Relaxed structures: Mg2Cd2S3Se

The S and Se atoms of Mg2Cd2S3Se were arranged in different patterns on the sites that they share. All patterns used one cell of 16 atoms with 8 of these sites, and the atoms and the lattice relaxed.

Mg2Cd2S3Se (Amm2), relaxed in HSE06 (VASP):
{"group": "Amm2", "cell": {"a": 4.133, "b": 8.29, "c": 11.622}, "sites": [["Cd", "2a", 0, 0, 0.0002], ["Cd", "2a", 0, 0, 0.506], ["Mg", "4e", 0.5, 0.2422, 0.7468], ["S", "2b", 0.5, 0, 0.8691], ["S", "4d", 0, 0.2489, 0.1318], ["Se", "2b", 0.5, 0, 0.3673]]}

Mg2Cd2S3Se (Cmm2), relaxed in HSE06 (VASP):
{"group": "Cmm2", "cell": {"a": 8.263, "b": 8.287, "c": 5.815}, "sites": [["Cd", "4d", 0.2456, 0.5, 0.0007], ["Mg", "4e", 0, 0.2576, 0.5131], ["S", "2b", 0, 0.5, 0.2691], ["S", "4c", 0.25, 0.25, 0.7432], ["Se", "2a", 0, 0, 0.2715]]}

Mg2Cd2S3Se (Cmm2), relaxed in r2SCAN (VASP):
{"group": "Cmm2", "cell": {"a": 8.254, "b": 8.281, "c": 5.805}, "sites": [["Cd", "4d", 0.2454, 0.5, 0.0006], ["Mg", "4e", 0, 0.2575, 0.513], ["S", "2b", 0, 0.5, 0.2699], ["S", "4c", 0.25, 0.25, 0.7428], ["Se", "2a", 0, 0, 0.2717]]}

Mg2Cd2S3Se (C2), relaxed in PBEsol (VASP):
{"group": "C2", "cell": {"a": 11.524, "b": 11.651, "c": 8.193, "beta": 134.65}, "sites": [["Cd", "2b", 0, 0.004, 0.5], ["Cd", "2b", 0, 0.5104, 0.5], ["Cd", "4c", 0.2443, 0.7528, 0.9939], ["Mg", "2a", 0, 0.0047, 0], ["Mg", "2a", 0, 0.5135, 0], ["Mg", "4c", 0.2411, 0.7508, 0.4916], ["S", "4c", 0.0055, 0.8805, 0.2497], ["S", "4c", 0.2431, 0.1298, 0.2484], ["S", "4c", 0.2465, 0.6302, 0.2516], ["Se", "4c", 0.0071, 0.3791, 0.2503]]}

Mg2Cd2S3Se (C2), relaxed in r2SCAN (VASP):
{"group": "C2", "cell": {"a": 11.612, "b": 11.689, "c": 8.238, "beta": 134.79}, "sites": [["Cd", "2b", 0, 0.0041, 0.5], ["Cd", "2b", 0, 0.5105, 0.5], ["Cd", "4c", 0.2442, 0.7526, 0.9939], ["Mg", "2a", 0, 0.0046, 0], ["Mg", "2a", 0, 0.513, 0], ["Mg", "4c", 0.2421, 0.7512, 0.4924], ["S", "4c", 0.0069, 0.8804, 0.25], ["S", "4c", 0.2418, 0.1298, 0.2487], ["S", "4c", 0.2447, 0.6301, 0.2515], ["Se", "4c", 0.0074, 0.3793, 0.2499]]}
